Tetragonal Fe11ZnO16 from first principles

The starting structure is that of Mn11ZnO16 (C222), with Mn replaced by Fe.

VASP relaxed the atoms and the lattice in PBE+U, with PBE PAW potentials (O, Fe_pv, Zn), a 520 eV cutoff, Gaussian smearing of 0.05 eV, U = 5.3 eV on Fe d and 4×4×3 k-points along the computed cell's own vectors. r2SCAN was run once at that geometry, with no U, from the same starting spins. The spins are collinear and spin–orbit coupling is left out, so no moment has an orbital part. An atom's moment is the part within a sphere round it, so the atoms' moments needn't add up to the cell's. In a test, such moments on V to Ni lay typically 0.2 to 0.4 μB from measured ordered moments. In a test, a search of spin orders like the one below ended with antiparallel spins for three in four known antiferromagnets, and with parallel ones for seven in eight ferromagnets.

Computing times, on virtual CPUs of a shared Intel Xeon server
Method | k-points | Work | Runs | Total CPU time
PBE+U (VASP) | 4×4×3 | 1 cell of 28 atoms, relaxed | 13 | 17 h
r2SCAN (VASP) | 4×4×3 | 1 cell of 28 atoms, fixed geometry | 1 | 3 h
A total includes any relaxation, mostly from another method's geometry, and further runs for band edges, spin states, other properties or references, whose cells and meshes can differ.

The PBE+U formation energy is against the pure elements, each relaxed by the same method but with no U on Fe. It includes the fitted corrections of Wang et al. (2021) that the Materials Project uses: −0.687 eV for each O and −2.256 eV for each Fe. In a test on known compounds, such values lay typically 0.05 eV per atom from measured enthalpies, and over 0.18 in one case of ten. It doesn't show whether the crystal is stable against other compounds.

The crystal is tetragonal (P-4m2). Its 28-atom cell in POSCAR format:
Fe11ZnO16
1.0
4.3262 -4.3262 0
4.3262 4.3262 0
0 0 8.5045
O Fe Zn
16 11 1
Direct
0.5 0.2232 0.6357
0.7224 0.5 0.8844
0.5 0.7768 0.6357
0.7276 0 0.8673
0.2724 0 0.8673
0.5 0.2776 0.1156
0.2776 0.5 0.8844
0 0.2724 0.1327
0.5 0.7224 0.1156
0.2232 0.5 0.3643
0 0.7276 0.1327
0.2244 0 0.3849
0 0.2244 0.6151
0.7756 0 0.3849
0.7768 0.5 0.3643
0 0.7756 0.6151
0.7508 0 0.6251
0.2492 0 0.6251
0.5 0.2492 0.8754
0.5 0.7508 0.8754
0.7508 0.5 0.1246
0 0.5 0.7541
0.5 0 0.2459
0.2492 0.5 0.1246
0 0.2492 0.3749
0 0.7508 0.3749
0.5 0.5 0.5
0 0 0

Spin moments in μB, in the same order of atoms:
PBE+U: 0.28 0.28 0.28 0.26 0.26 0.28 0.28 0.26 0.28 0.28 0.26 0.28 0.28 0.28 0.28 0.28 4.32 4.32 4.32 4.32 4.32 3.80 3.80 4.32 4.32 4.32 3.79 0.05
r2SCAN: 0.36 0.36 0.36 0.32 0.32 0.36 0.36 0.32 0.36 0.36 0.32 0.37 0.37 0.37 0.36 0.37 4.11 4.11 4.12 4.12 4.12 3.93 3.93 4.12 4.11 4.11 3.90 0.05

Property | Method and value
Net spin moment of the 28-atom cell | PBE+U gives 52.00 μB, r2SCAN gives 51.99 μB
Formation energy | PBE+U gives −1.664 eV/atom
Volume | PBE+U gives 11.37 Å³ per atom

In PBE+U the state given has parallel spins, and a gap at the computed k-points. Its spins started with sizes of 5 μB on Fe. The crystal was first relaxed from a start with parallel spins, and two other patterns of signs were then tried at that geometry. The first state is the one given. The nearest other had antiparallel spins that don't cancel, with a net moment of 26.95 μB for this cell, and lay 25 meV per atom of Fe above it. An order that wasn't tried may lie lower. The relaxation kept the symmetry of the atoms and their starting spins. Any distortions of under 0.02 Å were then averaged out. The crystal started in the space group C222 and ended in P-4m2.

The measured saturation moment per atom is 0.6462 μB at 5 K (Fontaiña-Troitiño et al., 2018; one of 2 reports; on samples of about this composition whose sites are disordered; it includes the orbital moment), while PBE+U gives 1.86 μB.